Tetragonal Cr2Ru5Ir from first principles

This crystal was modelled from CrIr3 (Pm-3m) by replacing 83.3% of the Ir by Ru in an ordered pattern.

r2SCAN: meta-GGA DFT (our DFT code), gave the structure
PBEsol: plane-wave DFT (our DFT code), relaxed for itself
PET-OMat-S: machine-learned potential, relaxed for itself
LDA: plane-wave DFT (VASP), at the r2SCAN geometry

Computing times, on virtual CPUs of a shared AMD EPYC server
Method | k-points | One run
r2SCAN (our DFT code) | 10×10×10 | 79 s on 1 CPU
PBEsol (our DFT code) | 10×10×10 | 46 s on 1 CPU
LDA (VASP) | 10×10×10 | not given
TASK (VASP) | 10×10×10 | not given
r2SCAN (our DFT code, second run) | 10×10×10 | 41 s on 1 CPU
PET-OMat-S | n/a | under 1 s on 1 CPU
PBEsol+DMFT (w2dynamics) | 8×8×8 | not given
One run is the wall time to compute the 8-atom cell from scratch, at fixed geometry with those k-points, plus any analysis of its bands, orbitals and charges, which differs between methods. DMFT's k-points and times are for primitive cells, which can have fewer atoms, and one run covers its bands and all the iterations of its loop.

The properties listed below are for a state without spin. A further run found that under PBEsol a magnetic state lies lower, so the missing moment comes from the set-up and isn't that functional's prediction. Bulk Cr2Ru5Ir was computed without spin, since parallel spins gain little or nothing in it. At its relaxed geometry under PBEsol, an antiparallel start keeps its moments and ends about 15 meV per magnetic atom lower, so the moment, gap and stability given are not the ground state's. The density of states is a broadened average over interpolated bands, and can be 20% or more from the value at the Fermi level itself.

The crystal is tetragonal (I4/mmm). Its primitive cell in POSCAR format:
Cr2Ru5Ir
1.0
3.7453 0 3.7545
0 3.7453 3.7545
-3.7453 0 3.7545
Cr Ru Ir
2 5 1
Direct
0 0 0
0.5 0 0.5
0 0.5 0
0.5 0.5 0.5
0.5 0 0
0 0 0.5
0 0.5 0.5
0.5 0.5 0

Property | r2SCAN | PBEsol | PET-OMat-S | LDA
Formation energy (eV/atom) | 0.106 | 0.032 | 0.041 | n/a
Volume per atom (Å³) | 13.17 | 13.00 | 13.45 | n/a
Bulk modulus (GPa) | n/a | 332 | 259 | n/a
Density of states within 0.4 eV of E_F (states/eV per atom) | 1.05 | 1.11 | n/a | 1.15
Shear modulus (GPa) | n/a | 184 | 146 | n/a
Debye temperature from elasticity (K) | n/a | 534 | 478 | n/a

It has no band gap in r2SCAN, and the states at the Fermi level are mainly Ru d and Cr d. Dynamical mean-field theory (PBEsol+DMFT in w2dynamics; U = 4.5 eV and J = 0.7 eV on Cr d; U = 4.7 eV and J = 0.62 eV on Ru d) describes the paramagnet at 600 K. Such results depend on U and J. The paramagnet is a Fermi liquid. It has a mass enhancement of 1.4 and no large unscreened d moment.

At 0 K, r2SCAN finds it unstable, with imaginary vibration at the zone centre (down to 98i cm⁻¹). In r2SCAN it is unstable against its elements, as long as it has no moment.